Relaxed structures: BiInO3

In BiInO3, a fraction x of the Bi atoms was replaced by Sb. Every composition used one cell of 10 atoms with 2 of these sites, and the atoms and the lattice relaxed.

BiInO3 (R3c), relaxed in PBEsol (our DFT code):
{"group": "R3c", "cell": {"a": 5.837, "c": 14.578}, "sites": [["Bi", "6a", 0, 0, 0.4984], ["In", "6a", 0, 0, 0.2173], ["O", "18b", 0.0856, 0.3676, 0.2768]]}

BiInO3 (R3c), relaxed in BEEF-vdW (VASP):
{"group": "R3c", "cell": {"a": 5.933, "c": 14.93}, "sites": [["Bi", "6a", 0, 0, 0.0002], ["In", "6a", 0, 0, 0.217], ["O", "18b", 0.0847, 0.3668, 0.2763]]}

BiInO3 (R3c), relaxed in r2SCAN50 (VASP):
{"group": "R3c", "cell": {"a": 5.838, "c": 14.6}, "sites": [["Bi", "6a", 0, 0, 0.0065], ["In", "6a", 0, 0, 0.2172], ["O", "18b", 0.1129, 0.3686, 0.2741]]}

BiInO3 (R3c), relaxed in LDA (CP2K):
{"group": "R3c", "cell": {"a": 5.825, "c": 14.452}, "sites": [["Bi", "6a", 0, 0, 0.0027], ["In", "6a", 0, 0, 0.2822], ["O", "18b", 0.0345, 0.4206, 0.0564]]}

BiSbIn2O6 (R3), relaxed in BEEF-vdW (VASP):
{"group": "R3", "cell": {"a": 5.971, "c": 15.17}, "sites": [["Bi", "3a", 0, 0, 0.4938], ["In", "3a", 0, 0, 0.2859], ["In", "3a", 0, 0, 0.7793], ["O", "9b", 0.0356, 0.4383, 0.0596], ["O", "9b", 0.0408, 0.5977, 0.5618], ["Sb", "3a", 0, 0, 0.9849]]}

BiSbIn2O6 (R3), relaxed in r2SCAN50 (VASP):
{"group": "R3", "cell": {"a": 5.897, "c": 15.041}, "sites": [["Bi", "3a", 0, 0, 0.5118], ["In", "3a", 0, 0, 0.2184], ["In", "3a", 0, 0, 0.7129], ["O", "9b", 0.1598, 0.3677, 0.2722], ["O", "9b", 0.1608, 0.7899, 0.7708], ["Sb", "3a", 0, 0, 0.0201]]}

BiSbIn2O6 (R3), relaxed in LDA (CP2K):
{"group": "R3", "cell": {"a": 5.822, "c": 14.42}, "sites": [["Bi", "3a", 0, 0, 0.5005], ["In", "3a", 0, 0, 0.2827], ["In", "3a", 0, 0, 0.779], ["O", "9b", 0.0359, 0.4238, 0.057], ["O", "9b", 0.0426, 0.6117, 0.5601], ["Sb", "3a", 0, 0, 0.9947]]}

SbInO3 (R3c), relaxed in PBEsol (our DFT code):
{"group": "R3c", "cell": {"a": 5.888, "c": 15.001}, "sites": [["In", "6a", 0, 0, 0.2827], ["O", "18b", 0.0404, 0.4568, 0.0622], ["Sb", "6a", 0, 0, 0.4847]]}

SbInO3 (R3c), relaxed in BEEF-vdW (VASP):
{"group": "R3c", "cell": {"a": 6.017, "c": 15.61}, "sites": [["In", "6a", 0, 0, 0.2158], ["O", "18b", 0.1425, 0.3721, 0.2702], ["Sb", "6a", 0, 0, 0.0196]]}

SbInO3 (R3c), relaxed in LDA (CP2K):
{"group": "R3c", "cell": {"a": 5.832, "c": 14.547}, "sites": [["In", "6a", 0, 0, 0.2194], ["O", "18b", 0.1071, 0.3756, 0.2725], ["Sb", "6a", 0, 0, 0.0092]]}
